Relaxed structures: Cu2GaAlO4

One point defect at a time was put into Cu2GaAlO4: Ga vacancy; F interstitial. The perfect cell has 32 atoms. Its lattice was held, and the atoms relaxed.

A neutral Ga vacancy in Cu2GaAlO4 (Pmma), 32-atom cell, spin-polarized, relaxed in r2SCAN:
{"group": "C2/m", "cell": {"a": 10.088, "b": 5.808, "c": 11.362, "beta": 90.0}, "sites": [["Al", "4e", 0.25, 0.25, 0], ["Al", "4f", 0.25, 0.25, 0.5], ["Cu", "4i", 0.1708, 0, 0.2499], ["Cu", "4i", 0.1807, 0.5, 0.2462], ["Cu", "8j", 0.0932, 0.2345, 0.7534], ["Ga", "2a", 0, 0, 0], ["Ga", "2c", 0, 0, 0.5], ["Ga", "2d", 0, 0.5, 0.5], ["O", "4i", 0.171, 0, 0.0904], ["O", "4i", 0.1712, 0.5, 0.4123], ["O", "4i", 0.1715, 0, 0.4137], ["O", "4i", 0.1821, 0.5, 0.0899], ["O", "8j", 0.0883, 0.2501, 0.5881], ["O", "8j", 0.0942, 0.2358, 0.9092]]}

A neutral Ga vacancy in Cu2GaAlO4 (Pmma), 32-atom cell, spin-polarized, relaxed in PBEsol:
{"group": "C2/m", "cell": {"a": 10.104, "b": 5.816, "c": 11.336, "beta": 90.0}, "sites": [["Al", "4e", 0.25, 0.25, 0], ["Al", "4f", 0.25, 0.25, 0.5], ["Cu", "4i", 0.1714, 0, 0.25], ["Cu", "4i", 0.1796, 0.5, 0.2466], ["Cu", "8j", 0.0929, 0.2367, 0.7531], ["Ga", "2a", 0, 0, 0], ["Ga", "2c", 0, 0, 0.5], ["Ga", "2d", 0, 0.5, 0.5], ["O", "4i", 0.1712, 0, 0.0906], ["O", "4i", 0.1712, 0.5, 0.4118], ["O", "4i", 0.1716, 0, 0.4133], ["O", "4i", 0.1822, 0.5, 0.0901], ["O", "8j", 0.0883, 0.2501, 0.5886], ["O", "8j", 0.094, 0.2364, 0.9091]]}

A neutral F interstitial in Cu2GaAlO4 (Pmma), 32-atom cell, spin-polarized, relaxed in r2SCAN:
{"group": "Amm2", "cell": {"a": 11.362, "b": 5.808, "c": 10.088}, "sites": [["Al", "4c", 0.2446, 0, 0.5], ["Al", "4c", 0.2496, 0, 0.9996], ["Cu", "2a", 0, 0, 0.1631], ["Cu", "2a", 0, 0, 0.6669], ["Cu", "2b", 0.5, 0, 0.3625], ["Cu", "2b", 0.5, 0, 0.8379], ["Cu", "4d", 0, 0.2446, 0.9174], ["Cu", "4e", 0.5, 0.2179, 0.5682], ["F", "2b", 0.5, 0, 0.1738], ["Ga", "8f", 0.2507, 0.2494, 0.2495], ["O", "4c", 0.1619, 0, 0.6634], ["O", "4c", 0.1637, 0, 0.1614], ["O", "4c", 0.3337, 0, 0.3431], ["O", "4c", 0.3383, 0, 0.8381], ["O", "8f", 0.1621, 0.2473, 0.9199], ["O", "8f", 0.3336, 0.2438, 0.576]]}

A neutral F interstitial in Cu2GaAlO4 (Pmma), 32-atom cell, spin-polarized, relaxed in PBEsol:
{"group": "Amm2", "cell": {"a": 11.336, "b": 5.816, "c": 10.104}, "sites": [["Al", "4c", 0.2443, 0, 0.5], ["Al", "4c", 0.2498, 0, 0.9997], ["Cu", "2a", 0, 0, 0.1625], ["Cu", "2a", 0, 0, 0.667], ["Cu", "2b", 0.5, 0, 0.3617], ["Cu", "2b", 0.5, 0, 0.8379], ["Cu", "4d", 0, 0.244, 0.9179], ["Cu", "4e", 0.5, 0.2162, 0.5685], ["F", "2b", 0.5, 0, 0.1714], ["Ga", "8f", 0.2509, 0.2495, 0.2496], ["O", "4c", 0.1613, 0, 0.6635], ["O", "4c", 0.1631, 0, 0.1613], ["O", "4c", 0.3341, 0, 0.3431], ["O", "4c", 0.3387, 0, 0.8385], ["O", "8f", 0.1616, 0.2471, 0.9201], ["O", "8f", 0.334, 0.2433, 0.576]]}
